Relaxed structures: Ge2SiN4

Biaxial strain was applied to Ge2SiN4 in the (100) plane. Positive strain is tensile. Indices refer to the conventional cell of the ordered crystal (Cc). On the cubic axes of the simpler crystal in which Si and Ge aren't told apart, (100) is of the type {211}. The atoms and the rest of the lattice relaxed, so that the only stress is the imposed one.

Ge2SiN4 (Cc), -1.5% biaxial strain in the (100) plane, relaxed in PBEsol (VASP):
{"group": "Cc", "cell": {"a": 6.792, "b": 9.307, "c": 5.7, "beta": 125.27}, "sites": [["Ge", "4a", 0.0542, 0.3099, 0.1141], ["Ge", "4a", 0.2533, 0.3774, 0.7562], ["N", "4a", 0.0412, 0.0238, 0.5107], ["N", "4a", 0.1968, 0.2419, 0.9447], ["N", "4a", 0.2737, 0.2793, 0.4961], ["N", "4a", 0.4891, 0.0027, 0.0495], ["Si", "4a", 0.1917, 0.0596, 0.8788]]}

Ge2SiN4 (Cc), +1.5% biaxial strain in the (100) plane, relaxed in PBEsol (VASP):
{"group": "Cc", "cell": {"a": 6.673, "b": 9.59, "c": 5.773, "beta": 124.24}, "sites": [["Ge", "4a", 0.2514, 0.1232, 0.2541], ["Ge", "4a", 0.3087, 0.4369, 0.1194], ["N", "4a", 0.2215, 0.2231, 0.5134], ["N", "4a", 0.3122, 0.2477, 0.0546], ["N", "4a", 0.471, 0.4697, 0.4963], ["N", "4a", 0.4962, 0.01, 0.9353], ["Si", "4a", 0.4391, 0.19, 0.8769]]}

Ge2SiN4 (Cc), +3% biaxial strain in the (100) plane, relaxed in PBEsol (VASP):
{"group": "Cc", "cell": {"a": 6.626, "b": 9.732, "c": 5.749, "beta": 122.93}, "sites": [["Ge", "4a", 0.2509, 0.1216, 0.2535], ["Ge", "4a", 0.3082, 0.4358, 0.1213], ["N", "4a", 0.2222, 0.2218, 0.5146], ["N", "4a", 0.3125, 0.248, 0.0565], ["N", "4a", 0.4706, 0.469, 0.4963], ["N", "4a", 0.4958, 0.0108, 0.9317], ["Si", "4a", 0.44, 0.1898, 0.8761]]}

Ge2SiN4 (Cc), +3% biaxial strain in the (100) plane, other dimensions held, relaxed in PBEsol (VASP):
{"group": "Cc", "cell": {"a": 6.796, "b": 9.732, "c": 5.816, "beta": 124.25}, "sites": [["Ge", "4a", 0.251, 0.1227, 0.2536], ["Ge", "4a", 0.3082, 0.4369, 0.1186], ["N", "4a", 0.2189, 0.2213, 0.5132], ["N", "4a", 0.3171, 0.2475, 0.0592], ["N", "4a", 0.4685, 0.4677, 0.4969], ["N", "4a", 0.4966, 0.0101, 0.9312], ["Si", "4a", 0.4396, 0.1899, 0.8775]]}
